Sc3CoAg2 (P4/mmm)

This crystal was built from Sc3CoCu2 (P4/mmm) by replacing Cu by Ag.

VASP relaxed the cell in PBEsol, with PBE PAW potentials (Sc_sv, Co, Ag), a 500 eV cutoff, Gaussian smearing of 0.1 eV. That geometry also served for r2SCAN (GPAW). A copy was also relaxed with the machine-learned potential PET-OMat-S.

Computing times, on virtual CPUs of a shared AMD EPYC server
Method | k-points | One run
PBEsol (VASP) | 12×12×4 | not given
r2SCAN (GPAW) | 12×12×4 | 6.5 min on 8 CPUs
TM (VASP) | 12×12×4 | not given
PET-OMat-S | n/a | under 1 s on 1 CPU
PBEsol+DMFT (w2dynamics) | 14×14×4 | not given
One run is the wall time to compute the 6-atom cell from scratch, at fixed geometry with those k-points, plus any analysis of its bands, orbitals and charges, which differs between methods. DMFT's k-points and times are for primitive cells, which can have fewer atoms, and one run covers its bands and all the iterations of its loop.

The anisotropy is the energy with the spins across an axis, as a mean over such directions, less that with them along it. Here that axis is the crystal's main axis of symmetry. It is the spin-orbit part alone, with no dipolar or shape energy, for a perfectly ordered crystal at 0 K, from the magnetic force theorem on a finer k-mesh than the one listed (in the first method, 20×20×6). In tests on 17 metals, PBEsol gave the measured sign for 16, but came within a factor of two for only 10. Bulk Sc3CoAg2 was computed with parallel spins. At its relaxed geometry under PBEsol, the lower of two antiparallel starts ends within 15 meV per magnetic atom, so the true order is left open.

Property | PBEsol | PET-OMat-S | r2SCAN
Formation energy (eV/atom) | −0.316 | −0.313 | n/a
Spin moment per atom (μB) | 0.07 | n/a | 0.09
Volume per atom (Å³) | 17.71 | 18.59 | n/a
Magnetocrystalline anisotropy (positive for an easy axis), in meV/atom | 0.006 | n/a | n/a

It has no band gap in PBEsol, and the states at the Fermi level are mainly Sc d and Co d. Dynamical mean-field theory (PBEsol+DMFT in w2dynamics; U = 7.3 eV and J = 0.88 eV on Co d) describes the paramagnet at 600 K. Such results depend on U and J. The paramagnet is a Fermi liquid. It has a mass enhancement of 1.2 and no large unscreened d moment.

At 0 K, PET-OMat-S finds no imaginary vibration in a supercell of 24 atoms.

The crystal is tetragonal (P4/mmm). Its primitive cell in POSCAR format:
Sc3CoAg2
1.0
3.1832 0 0
0 3.1832 0
0 0 10.4892
Sc Co Ag
3 1 2
Direct
0 0 0
0 0 0.3576
0 0 0.6424
0.5 0.5 0.5
0.5 0.5 0.1778
0.5 0.5 0.8222